V5Rh4Pd (P4/mmm)

The starting structure is a calculated one from the Alexandria database (agm006129905).

How was it computed?
Structure relaxed by r2SCAN in our DFT code. Relaxed separately: PBEsol (our DFT code), the machine-learned potential PET-OMAD-S and the hybrid HSE06 (our DFT code).

Computing times, on virtual CPUs of a shared AMD EPYC server
Method | k-points | One run
r2SCAN (our DFT code) | 12×12×2 | 88 s on 1 CPU
r2SCAN (VASP) | 12×12×2 | not given
PBEsol (our DFT code) | 12×12×2 | 53 s on 1 CPU
OFR2 (VASP) | 12×12×2 | not given
LAK (VASP) | 12×12×2 | not given
HSE06 (our DFT code) | 11×11×2 | 59 s on 6 CPUs
HISS (our DFT code) | 11×11×2 | 75 s on 6 CPUs
PET-OMAD-S | n/a | under 1 s on 1 CPU
One run is the wall time to compute the 10-atom cell from scratch, at fixed geometry with those k-points, plus any analysis of its bands, orbitals and charges, which differs between methods.

HSE06 tends to make a metal's bands too wide and its moments too large, so a GGA is often nearer to measurement. The density of states is a broadened average over interpolated bands, and can be 20% or more from the value at the Fermi level itself. The k-mesh alone can make changes of about 3% in the density of states, so its trend here is hardly resolved. A review of the runs doubts the density of states from HSE06 (our DFT code) and HISS (our DFT code), as the k-mesh, or the interpolation on it, may be too coarse.

What does the calculation predict?
Property | r2SCAN | PBEsol | PET-OMAD-S | HSE06
Formation energy (eV/atom) | −0.362 | −0.348 | −0.351 | −0.424
Bulk modulus (GPa) | n/a | 250 | 229 | 255
Density of states within 0.4 eV of E_F (states/eV per atom) | 1.01 | 1.05 | n/a | 0.78
Shear modulus (GPa) | n/a | 112 | 99 | 96

What is known of its stability?
At 0 K, PBEsol finds no imaginary vibration at the zone centre.

Where are the atoms?
Tetragonal, P4/mmm (No. 123), with a = 2.702 Å, c = 18.493 Å
V 1a (0, 0, 0), 2g (0, 0, 0.1977), 2g (0, 0, 0.3947)
Rh 2h (1/2, 1/2, 0.0986), 2h (1/2, 1/2, 0.2968)
Pd 1d (1/2, 1/2, 1/2)